Relaxed structures: Gd2CuO4

In Gd2CuO4, every Gd atom was replaced by La, Er or Lu. Each began in the structure of Gd2CuO4, and the atoms and the lattice relaxed within its symmetry.

Lu2CuO4 (I4/mmm), unstable to distortion according to a learned potential, relaxed in r2SCAN (our DFT code):
{"group": "I4/mmm", "cell": {"a": 3.797, "c": 11.369}, "sites": [["Cu", "2a", 0, 0, 0], ["Lu", "4e", 0, 0, 0.3479], ["O", "4c", 0, 0.5, 0], ["O", "4d", 0, 0.5, 0.25]]}

La2CuO4 (I4/mmm), held on the lattice of Gd2CuO4, relaxed in PBEsol (VASP):
{"group": "I4/mmm", "cell": {"a": 3.858, "c": 11.783}, "sites": [["Cu", "2a", 0, 0, 0], ["La", "4e", 0, 0, 0.3544], ["O", "4c", 0, 0.5, 0], ["O", "4d", 0, 0.5, 0.25]]}

La2CuO4 (I4/mmm), held on the lattice of Gd2CuO4, relaxed in r2SCAN (our DFT code):
{"group": "I4/mmm", "cell": {"a": 3.878, "c": 11.875}, "sites": [["Cu", "2a", 0, 0, 0], ["La", "4e", 0, 0, 0.3542], ["O", "4c", 0, 0.5, 0], ["O", "4d", 0, 0.5, 0.25]]}
